Relaxed structures: SbGaSeTe2

In SbGaSeTe2, every Ga atom was replaced by Sc or In. Each began in the structure of SbGaSeTe2, and the atoms and the lattice relaxed within its symmetry.

SbScSeTe2 (R3m), held on the lattice of SbGaSeTe2, relaxed in PBE+D3(BJ) (VASP):
{"group": "R3m", "cell": {"a": 4.051, "c": 28.497}, "sites": [["Sb", "3a", 0, 0, 0.8963], ["Sc", "3a", 0, 0, 0.1064], ["Se", "3a", 0, 0, 0.4914], ["Te", "3a", 0, 0, 0.2908], ["Te", "3a", 0, 0, 0.7152]]}

SbScSeTe2 (R3m), held on the lattice of SbGaSeTe2, relaxed in LDA (CP2K):
{"group": "R3m", "cell": {"a": 4.032, "c": 28.482}, "sites": [["Sb", "3a", 0, 0, 0.104], ["Sc", "3a", 0, 0, 0.8934], ["Se", "3a", 0, 0, 0.5091], ["Te", "3a", 0, 0, 0.2836], ["Te", "3a", 0, 0, 0.71]]}
